Relaxed structures: SnSe

Biaxial strain was applied to a sheet of SnSe in its plane. Positive strain is tensile. Only the atoms relaxed in the strained cells.

A sheet of SnSe, -0.75% biaxial strain in its plane, relaxed in PBE (VASP):
4
Lattice="4.283 0 0 0 4.283 0 0 0 15.8043" pbc="T T F"
Se 1.071 0 6.541
Sn 3.212 2.141 6.537
Sn 1.071 0 9.267
Se 3.212 2.141 9.264

A sheet of SnSe, +0.75% biaxial strain in its plane, relaxed in PBE (VASP):
4
Lattice="4.3477 0 0 0 4.3477 0 0 0 15.8043" pbc="T T F"
Se 1.087 0 6.542
Sn 3.261 2.174 6.548
Sn 1.087 0 9.256
Se 3.261 2.174 9.262

A sheet of SnSe, +1.5% biaxial strain in its plane, relaxed in PBE (VASP):
4
Lattice="4.3801 0 0 0 4.3801 0 0 0 15.8043" pbc="T T F"
Se 1.095 0 6.542
Sn 3.285 2.19 6.555
Sn 1.095 0 9.25
Se 3.285 2.19 9.262
